Crystal record: V2WMoS8 (P3m1)

The starting structure is that of MoS2 (P6_3/mmc), with 1/2 of the Mo replaced by V and 1/4 of the Mo replaced by W in one ordered arrangement.

The geometry is from PBE+D3(BJ) (GPAW, 550 eV cutoff) under symmetry constraints. Single-point runs followed with r2SCAN+rVV10 (VASP) and all-electron LDA (FLEUR).

Computing times, on virtual CPUs of a shared server
Method | k-points | One run
PBE+D3(BJ) (GPAW) | 11×11×1 | 4.3 min on 8 CPUs
LDA (FLEUR) | 11×11×1 | not given
r2SCAN+rVV10 (VASP) | 11×11×1 | not given
One run is the wall time to compute the 12-atom cell from scratch, at fixed geometry with those k-points, plus any analysis of its bands, orbitals and charges, which differs between methods.

The density of states is a broadened average over interpolated bands, and can be 20% or more from the value at the Fermi level itself. The formation energy's elemental references include the S8 molecule. The spins were started parallel, and another order may lie lower.

The crystal is trigonal (P3m1). Its primitive cell in extended XYZ format, in Å:
12
Lattice="3.1482 0 0 -1.5741 2.7264 0 0 0 23.6797" pbc="T T T"
S 0 0 7.443
S 1.574 0.909 4.589
S 0 0 10.413
S 1.574 0.909 1.459
S 0 0 19.092
S 1.574 0.909 16.225
S 0 0 22.244
S 1.574 0.909 13.254
V 1.574 0.909 8.931
V 0 0 14.736
Mo 0 0 3.024
W 1.574 0.909 20.668

Method | Formation energy (eV/atom) | Spin moment per atom (μB) | Volume per atom (Å³) | Density of states within 0.4 eV of E_F (states/eV per atom)
PBE+D3(BJ) | −0.993 | 0.13 | 16.94 | 0.27
r2SCAN+rVV10 | n/a | 0.16 | n/a | 0.15
LDA | n/a | 0.00 | n/a | 0.39

It has no band gap in PBE+D3(BJ), and the states at the Fermi level are mainly V d.